Li2CdSiTe4 (I-4)

The starting structure is that of LiAlTe2 (I-42d), with Al replaced by equal parts of Cd and Si in one ordered arrangement.

The geometry is from PBE (420 eV cutoff) under symmetry constraints. Single-point runs followed with the hybrid HSE06. Values from the machine-learned potential PET-OMAD-S and r2SCAN follow a separate relaxation.

The HSE06 k-mesh misses a band edge, which was reached by a step of 0.26 eV along the PBE bands. Spin-orbit coupling is left out of the properties listed below, though the crystal holds Te.

Band gap (eV): PBE gives 1.66, HSE06 gives 2.41, r2SCAN gives 2.05
Formation energy (eV/atom): PBE gives −0.533, PET-OMAD-S gives −0.481, r2SCAN gives −0.639
Volume per atom (Å³): PBE gives 31.68, PET-OMAD-S gives 30.24, r2SCAN gives 31.15
Mean static permittivity: PBE gives 9.6
Bulk modulus (GPa): PBE gives 25, PET-OMAD-S gives 27
Harmonic-mean electron mass (m_e): PBE gives 0.606, r2SCAN gives 0.624
Harmonic-mean hole mass (m_e): PBE gives 0.43, r2SCAN gives 0.45

In PBE the gap is indirect; the valence edge is mainly Te p; the conduction edge is mainly Te p and Si s.

At 0 K, PBE finds no imaginary vibration at the zone centre.

{"space_group": "I-4 (No. 82)", "abc_angstrom": [6.46, 6.46, 12.143], "angles": [90, 90, 90], "sites": [["Li", "2d", 0.5, 0, 0.25], ["Li", "2b", 0, 0, 0.5], ["Si", "2c", 0, 0.5, 0.25], ["Cd", "2a", 0, 0, 0], ["Te", "8g", 0.2377, 0.2776, 0.1321]]}

Li has 4 Te at 2.74 to 2.85 Å; Cd has 4 Te at 2.85 Å; Si has 4 Te at 2.54 Å.

Computing times, on virtual CPUs of a shared Intel Xeon (Granite Rapids) server
Method | k-points | One run
PBE | 5×5×5 | 87 s on 1 CPU
r2SCAN | 5×5×5 | 46 s on 1 CPU
HSE06 | 3×3×3 | 5.2 min on 1 CPU
PET-OMAD-S | n/a | under 1 s on 1 CPU
One run is the wall time to compute the 8-atom cell from scratch, at fixed geometry with those k-points, plus any analysis of its bands, orbitals and charges, which differs between methods.